Relaxed structures: Zr3AlC

Superlattices of Zr3AlC and Zr3AlB were built with (111) interfaces. Each has n planes of C and then n of B, and n was varied. Indices refer to the conventional cell of the ordered crystal (Pm-3m). Each stands free: its atoms and lattice relaxed, so the two kinds of layer share one in-plane lattice. The two pure crystals are given unstrained, in the same structure.

Zr3AlC (Pm-3m), unstable to distortion according to a learned potential, relaxed in OFR2 (VASP):
{"group": "Pm-3m", "cell": {"a": 4.498}, "sites": [["Al", "1a", 0, 0, 0], ["C", "1b", 0.5, 0.5, 0.5], ["Zr", "3c", 0, 0.5, 0.5]]}

Zr6Al2BC (Fm-3m), 1 + 1 superlattice, relaxed in PBEsol (GPAW):
{"group": "Fm-3m", "cell": {"a": 9.048}, "sites": [["Al", "8c", 0.25, 0.25, 0.25], ["B", "4a", 0, 0, 0], ["C", "4b", 0, 0, 0.5], ["Zr", "24e", 0, 0, 0.2525]]}

Zr6Al2BC (Fm-3m), 1 + 1 superlattice, relaxed in OFR2 (VASP):
{"group": "Fm-3m", "cell": {"a": 9.085}, "sites": [["Al", "8c", 0.25, 0.25, 0.25], ["B", "4b", 0, 0, 0.5], ["C", "4a", 0, 0, 0], ["Zr", "24e", 0, 0, 0.2479]]}

Zr6Al2BC (R-3m), 2 + 2 superlattice, relaxed in PBEsol (GPAW):
{"group": "R-3m", "cell": {"a": 6.398, "c": 31.325}, "sites": [["Al", "3a", 0, 0, 0], ["Al", "3b", 0, 0, 0.5], ["Al", "6c", 0, 0, 0.2497], ["B", "6c", 0, 0, 0.1239], ["C", "6c", 0, 0, 0.3739], ["Zr", "9d", 0, 0.5, 0.5], ["Zr", "9e", 0, 0.5, 0], ["Zr", "18h", 0.0043, 0.5022, 0.2511]]}

Zr3AlB (Pm-3m), relaxed in PBEsol (GPAW):
{"group": "Pm-3m", "cell": {"a": 4.571}, "sites": [["Al", "1a", 0, 0, 0], ["B", "1b", 0.5, 0.5, 0.5], ["Zr", "3c", 0, 0.5, 0.5]]}

Zr3AlB (Pm-3m), relaxed in OFR2 (VASP):
{"group": "Pm-3m", "cell": {"a": 4.588}, "sites": [["Al", "1a", 0, 0, 0], ["B", "1b", 0.5, 0.5, 0.5], ["Zr", "3c", 0, 0.5, 0.5]]}
